Computed properties of YMn6Sn3SiGe2 (P-6m2)

YMn6Sn3SiGe2 was built from ScMn6Sn4Ge2 (P6/mmm) by replacing Sc by Y, then replacing 25% of the Sn by Si in an ordered pattern.

Structure relaxed by PBE in the program VASP. Also run on that structure: r2SCAN (VASP). Relaxed separately: the machine-learned potential MACE-MPA-0.

Computing times, on virtual CPUs of a shared server
Method | k-points | One run
PBE (VASP) | 8×8×4 | 4 min on 12 CPUs
r2SCAN (VASP) | 8×8×4 | 6.9 min on 6 CPUs
MACE-MPA-0 | n/a | under 1 s on 1 CPU
One run is the wall time to compute the 13-atom cell from scratch, at fixed geometry with those k-points, plus any analysis of its bands, orbitals and charges, which differs between methods.

The density of states is a broadened average over interpolated bands, and can be 20% or more from the value at the Fermi level itself. The formation energy's elemental references include antiferromagnetic fcc Mn. Bulk YMn6Sn3SiGe2 was computed with parallel spins. At its relaxed geometry under PBE, one antiparallel start ends about 155 meV per magnetic atom higher, and no other order was tried.

The crystal is hexagonal, P-6m2 (No. 187), with a = 5.297 Å, c = 8.491 Å. Its sites are Y 1a (0, 0, 0); Mn 6n (0.0084, 0.5042, 0.242); Ge 1c (1/3, 2/3, 0), 1e (2/3, 1/3, 0); Si 1d (1/3, 2/3, 1/2); Sn 1f (2/3, 1/3, 1/2), 2g (0, 0, 0.337).

Property | Method and value
Formation energy (eV/atom) | PBE gives −0.241, MACE-MPA-0 gives −0.259
Spin moment per atom (μB) | PBE gives 0.93, r2SCAN gives 1.07
Volume per atom (Å³) | PBE gives 15.87, MACE-MPA-0 gives 16.19
Bulk modulus (GPa) | MACE-MPA-0 gives 97
Density of states within 0.4 eV of E_F (states/eV per atom) | PBE gives 0.55, r2SCAN gives 0.53

It has no band gap in PBE, and the states at the Fermi level are mainly Mn d.

At 0 K, MACE-MPA-0 finds no imaginary vibration in a supercell of 52 atoms. Its PBE energy of mixing from YMn6Sn4Ge2 and YMn6Si4Ge2 in the P6/mmm structure is +36 meV/atom.